Relaxed structures: WNb

In WNb at 4 GPa, every W atom was replaced by Ta or Re. Each began in the structure of WNb, and the atoms and the lattice relaxed at 4 GPa within its symmetry.

WNb (Pm-3m), at 4 GPa, relaxed in LAK (VASP):
{"group": "Pm-3m", "cell": {"a": 3.256}, "sites": [["Nb", "1b", 0.5, 0.5, 0.5], ["W", "1a", 0, 0, 0]]}

TaNb (Pm-3m), at 4 GPa, relaxed in PBE (VASP):
{"group": "Pm-3m", "cell": {"a": 3.29}, "sites": [["Nb", "1b", 0.5, 0.5, 0.5], ["Ta", "1a", 0, 0, 0]]}

TaNb (Pm-3m), at 4 GPa, relaxed in LAK (VASP):
{"group": "Pm-3m", "cell": {"a": 3.345}, "sites": [["Nb", "1b", 0.5, 0.5, 0.5], ["Ta", "1a", 0, 0, 0]]}

ReNb (Pm-3m), at 4 GPa, relaxed in PBE (VASP):
{"group": "Pm-3m", "cell": {"a": 3.184}, "sites": [["Nb", "1b", 0.5, 0.5, 0.5], ["Re", "1a", 0, 0, 0]]}

ReNb (Pm-3m), at 4 GPa, relaxed in LAK (VASP):
{"group": "Pm-3m", "cell": {"a": 3.222}, "sites": [["Nb", "1b", 0.5, 0.5, 0.5], ["Re", "1a", 0, 0, 0]]}
